Relaxed structures: CoSn

In CoSn, a fraction x of the Co atoms was replaced by Fe. Every composition used one cell of 8 atoms with 4 of these sites, and the atoms and the lattice relaxed.

CoSn (Pm-3m), spin-polarized, relaxed in PBEsol (VASP):
{"group": "Pm-3m", "cell": {"a": 3.104}, "sites": [["Co", "1a", 0, 0, 0], ["Sn", "1b", 0.5, 0.5, 0.5]]}

FeCoSn2 (P4/mmm), spin-polarized, relaxed in PBEsol (VASP):
{"group": "P4/mmm", "cell": {"a": 4.374, "c": 3.114}, "sites": [["Co", "1c", 0.5, 0.5, 0], ["Fe", "1a", 0, 0, 0], ["Sn", "2e", 0, 0.5, 0.5]]}
